Relaxed structures: TaCo2

In TaCo2, every Ta atom was replaced by Ti or Mo. Each began in the structure of TaCo2, and the atoms and the lattice relaxed within its symmetry.

TiCo2 (Fd-3m), spin-polarized, relaxed in PBE (Quantum ESPRESSO):
{"group": "Fd-3m", "origin": 2, "cell": {"a": 6.662}, "sites": [["Co", "16c", 0, 0, 0], ["Ti", "8b", 0.125, 0.125, 0.625]]}

MoCo2 (Fd-3m), spin-polarized, relaxed in PBE (Quantum ESPRESSO):
{"group": "Fd-3m", "origin": 2, "cell": {"a": 6.621}, "sites": [["Co", "16d", 0, 0, 0.5], ["Mo", "8a", 0.125, 0.125, 0.125]]}

MoCo2 (Fd-3m), held on the lattice of TaCo2, spin-polarized, relaxed in PBE (Quantum ESPRESSO):
{"group": "Fd-3m", "origin": 2, "cell": {"a": 6.719}, "sites": [["Co", "16c", 0, 0, 0], ["Mo", "8b", 0.125, 0.125, 0.625]]}
